Relaxed structures: GaAl3N2As2

One point defect at a time was put into GaAl3N2As2: As-on-Al antisite (site 3 of 3); Al-on-Ga antisite; Ga-on-As antisite (next to 4 Al). The perfect cell has 32 atoms. Its lattice was held, and the atoms relaxed.

A neutral As-on-Al antisite (site 3 of 3) in GaAl3N2As2 (R3m), 32-atom cell, relaxed in PBEsol (VASP):
{"group": "R3m", "cell": {"a": 6.995, "c": 36.085}, "sites": [["Al", "3a", 0, 0, 0.7573], ["Al", "3a", 0, 0, 0.9889], ["Al", "9b", 0.0011, 0.5006, 0.7572], ["Al", "9b", 0.0097, 0.5049, 0.2569], ["Al", "9b", 0.1671, 0.3342, 0.3232], ["As", "3a", 0, 0, 0.1923], ["As", "3a", 0, 0, 0.2686], ["As", "3a", 0, 0, 0.6908], ["As", "9b", 0.0019, 0.5009, 0.6894], ["As", "9b", 0.169, 0.338, 0.522], ["Ga", "3a", 0, 0, 0.491], ["Ga", "9b", 0.1721, 0.3441, 0.8235], ["N", "3a", 0, 0, 0.4363], ["N", "3a", 0, 0, 0.9366], ["N", "9b", 0.0011, 0.5006, 0.4358], ["N", "9b", 0.1873, 0.3746, 0.2715]]}

A neutral Al-on-Ga antisite in GaAl3N2As2 (R3m), 32-atom cell, relaxed in PBEsol (VASP):
{"group": "R3m", "cell": {"a": 6.995, "c": 36.085}, "sites": [["Al", "3a", 0, 0, 0.2575], ["Al", "3a", 0, 0, 0.49], ["Al", "3a", 0, 0, 0.7581], ["Al", "3a", 0, 0, 0.9893], ["Al", "9b", 0.0017, 0.5009, 0.2574], ["Al", "9b", 0.1669, 0.3337, 0.0913], ["Al", "9b", 0.1669, 0.3339, 0.8233], ["As", "3a", 0, 0, 0.1897], ["As", "3a", 0, 0, 0.6903], ["As", "9b", 0.0052, 0.5026, 0.6898], ["As", "9b", 0.1668, 0.3336, 0.5229], ["Ga", "9b", 0.0006, 0.5003, 0.9913], ["N", "3a", 0, 0, 0.4374], ["N", "3a", 0, 0, 0.9372], ["N", "9b", 0.1667, 0.3334, 0.7707], ["N", "9b", 0.1668, 0.3336, 0.27]]}

A neutral Ga-on-As antisite (next to 4 Al) in GaAl3N2As2 (R3m), 32-atom cell, relaxed in PBEsol (VASP):
{"group": "R3m", "cell": {"a": 6.995, "c": 36.085}, "sites": [["Al", "3a", 0, 0, 0.2575], ["Al", "3a", 0, 0, 0.7598], ["Al", "3a", 0, 0, 0.9904], ["Al", "9b", 0.0016, 0.5008, 0.7577], ["Al", "9b", 0.1673, 0.3346, 0.5913], ["Al", "9b", 0.1708, 0.3416, 0.3211], ["As", "3a", 0, 0, 0.1905], ["As", "9b", 0.1668, 0.3337, 0.5232], ["As", "9b", 0.1683, 0.3367, 0.0226], ["Ga", "3a", 0, 0, 0.4911], ["Ga", "3a", 0, 0, 0.6941], ["Ga", "9b", 0.1681, 0.3362, 0.8249], ["N", "3a", 0, 0, 0.4368], ["N", "3a", 0, 0, 0.9376], ["N", "9b", 0.0042, 0.5021, 0.9356], ["N", "9b", 0.1692, 0.3384, 0.771]]}
